Relaxed structures: PtCuAl4

Films of PtCuAl4 with (100) faces were cut to different thicknesses. Each has the bulk's composition, and bare surfaces. The in-plane lattice was held at the bulk's, and all atoms relaxed.

The (100) surface of PtCuAl4 (I422), 6.0 Å film, relaxed in LDA (GPAW):
12
Lattice="4.9026 0 0 0 6.044 0 0 0 17.9178" pbc="T T F"
Al 0.935 1.031 6.532
Al 3.968 5.013 6.532
Cu 2.451 3.022 7.323
Pt 0 3.022 7.64
Al 3.6 0.982 8.294
Al 1.302 5.062 8.294
Al 1.149 2.04 9.623
Al 3.754 4.004 9.623
Pt 2.451 0 10.277
Cu 0 0 10.595
Al 3.386 1.991 11.385
Al 1.516 4.053 11.385

The (100) surface of PtCuAl4 (I422), 9.1 Å film, relaxed in LDA (GPAW):
18
Lattice="4.9026 0 0 0 6.044 0 0 0 20.9422" pbc="T T F"
Al 1.056 1.016 6.712
Al 3.846 5.028 6.712
Cu 2.451 3.022 7.459
Pt 0 3.022 7.632
Al 3.603 1.005 8.39
Al 1.3 5.039 8.39
Al 1.231 2.049 9.584
Al 3.671 3.995 9.584
Cu 0 0 10.471
Pt 2.451 0 10.471
Al 3.671 2.049 11.359
Al 1.231 3.995 11.359
Al 1.3 1.005 12.552
Al 3.603 5.039 12.552
Pt 0 3.022 13.311
Cu 2.451 3.022 13.483
Al 3.846 1.016 14.23
Al 1.056 5.028 14.23

The (100) surface of PtCuAl4 (I422), 12.1 Å film, relaxed in LDA (GPAW):
24
Lattice="4.9026 0 0 0 6.044 0 0 0 23.9666" pbc="T T F"
Al 0.999 1.002 6.634
Al 3.904 5.042 6.634
Cu 2.451 3.022 7.439
Pt 0 3.022 7.592
Al 3.612 0.99 8.391
Al 1.29 5.054 8.391
Al 1.217 2.055 9.565
Al 3.686 3.989 9.565
Cu 0 0 10.527
Pt 2.451 0 10.477
Al 3.699 2.059 11.405
Al 1.204 3.985 11.405
Al 1.248 0.963 12.562
Al 3.655 5.081 12.562
Cu 2.451 3.022 13.44
Pt 0 3.022 13.49
Al 3.668 0.967 14.402
Al 1.235 5.077 14.402
Al 1.161 2.032 15.576
Al 3.742 4.012 15.576
Pt 2.451 0 16.375
Cu 0 0 16.527
Al 3.45 2.02 17.333
Al 1.453 4.024 17.333
